Monoclinic GdY3Al4O12 from first principles

GdY3Al4O12 was derived from GdScO3 (Pnma) by replacing 75% of the Gd by Y in an ordered pattern, then replacing Sc by Al.

How was it computed?
Structure relaxed by PBEsol in a DFT program. Also run on that structure: the hybrid HSE06.

Computing times, on virtual CPUs of a shared AMD EPYC server
Method | k-points | One run
PBEsol | 6×5×6 | 2.8 min on 2 CPUs
r2SCAN | 6×5×6 | 1.8 min on 2 CPUs
HSE06 | 6×5×6 | 2.3 min on 12 CPUs
HISS | 6×5×6 | 2.4 min on 12 CPUs
One run is the wall time to compute the 20-atom cell from scratch, at fixed geometry with those k-points, plus any analysis of its bands, orbitals and charges, which differs between methods.

PBEsol: Without U the 4f levels lie too near the Fermi level. HSE06: An open 4f shell can settle in one of several states, which need not be the lowest. The spins were started parallel, and another order may lie lower.

What does the calculation predict?
Property | Method and value
Band gap (eV) | PBEsol gives 3.67, HSE06 gives 7.32
Formation energy (eV/atom) | PBEsol gives −3.416
Spin moment per atom (μB) | PBEsol gives 0.35, HSE06 gives 0.35
Volume per atom (Å³) | PBEsol gives 10.18

In PBEsol the valence edge is mainly O p; the conduction edge is mainly Gd f.

What is known of its stability?
At 0 K, the machine-learned potential SevenNet-0 finds no imaginary vibration in a supercell of 80 atoms.

Where are the atoms?
data_GdY3Al4O12
_symmetry_space_group_name_H-M 'Pm'
_symmetry_Int_Tables_number 6
_cell_length_a 5.179
_cell_length_b 7.381
_cell_length_c 5.326
_cell_angle_alpha 90
_cell_angle_beta 90.08
_cell_angle_gamma 90
loop_
_atom_site_label
_atom_site_fract_x
_atom_site_fract_y
_atom_site_fract_z
O1 0.5798 0.5 0.4774
O2 0.413 0 0.524
O3 0.086 0 0.0219
O4 0.9137 0.5 0.9817
O5 0.7071 0.2041 0.2072
O6 0.2954 0.2945 0.7951
O7 0.2082 0.2924 0.2915
O8 0.7938 0.2037 0.7064
Al1 0.0003 0.2492 0.9993
Al2 0.4998 0.249 0.5003
Y1 0.487 0.5 0.0539
Y2 0.5122 0 0.9467
Y3 0.9871 0 0.445
Gd1 0.0122 0.5 0.5497